Relaxed structures: Zr4CN3

Biaxial strain was applied to Zr4CN3 in the (001) plane. Positive strain is tensile. The atoms and the rest of the lattice relaxed, so that the only stress is the imposed one.

Zr4CN3 (Pm-3m), -2.4% biaxial strain in the (001) plane, relaxed in PBEsol:
{"group": "P4/mmm", "cell": {"a": 4.471, "c": 4.624}, "sites": [["C", "1a", 0, 0, 0], ["N", "1c", 0.5, 0.5, 0], ["N", "2e", 0, 0.5, 0.5], ["Zr", "1b", 0, 0, 0.5], ["Zr", "1d", 0.5, 0.5, 0.5], ["Zr", "2f", 0, 0.5, 0]]}

Zr4CN3 (Pm-3m), -1.2% biaxial strain in the (001) plane, relaxed in PBEsol:
{"group": "P4/mmm", "cell": {"a": 4.526, "c": 4.602}, "sites": [["C", "1a", 0, 0, 0], ["N", "1c", 0.5, 0.5, 0], ["N", "2e", 0, 0.5, 0.5], ["Zr", "1b", 0, 0, 0.5], ["Zr", "1d", 0.5, 0.5, 0.5], ["Zr", "2f", 0, 0.5, 0]]}

Zr4CN3 (Pm-3m), +1.2% biaxial strain in the (001) plane, relaxed in PBEsol:
{"group": "P4/mmm", "cell": {"a": 4.636, "c": 4.562}, "sites": [["C", "1a", 0, 0, 0], ["N", "1c", 0.5, 0.5, 0], ["N", "2e", 0, 0.5, 0.5], ["Zr", "1b", 0, 0, 0.5], ["Zr", "1d", 0.5, 0.5, 0.5], ["Zr", "2f", 0, 0.5, 0]]}

Zr4CN3 (Pm-3m), +2.4% biaxial strain in the (001) plane, relaxed in PBEsol:
{"group": "P4/mmm", "cell": {"a": 4.691, "c": 4.543}, "sites": [["C", "1a", 0, 0, 0], ["N", "1c", 0.5, 0.5, 0], ["N", "2e", 0, 0.5, 0.5], ["Zr", "1b", 0, 0, 0.5], ["Zr", "1d", 0.5, 0.5, 0.5], ["Zr", "2f", 0, 0.5, 0]]}

Zr4CN3 (Pm-3m), +2.4% biaxial strain in the (001) plane, other dimensions held, relaxed in PBEsol:
{"group": "P4/mmm", "cell": {"a": 4.691, "c": 4.581}, "sites": [["C", "1a", 0, 0, 0], ["N", "1c", 0.5, 0.5, 0], ["N", "2e", 0, 0.5, 0.5], ["Zr", "1b", 0, 0, 0.5], ["Zr", "1d", 0.5, 0.5, 0.5], ["Zr", "2f", 0, 0.5, 0]]}
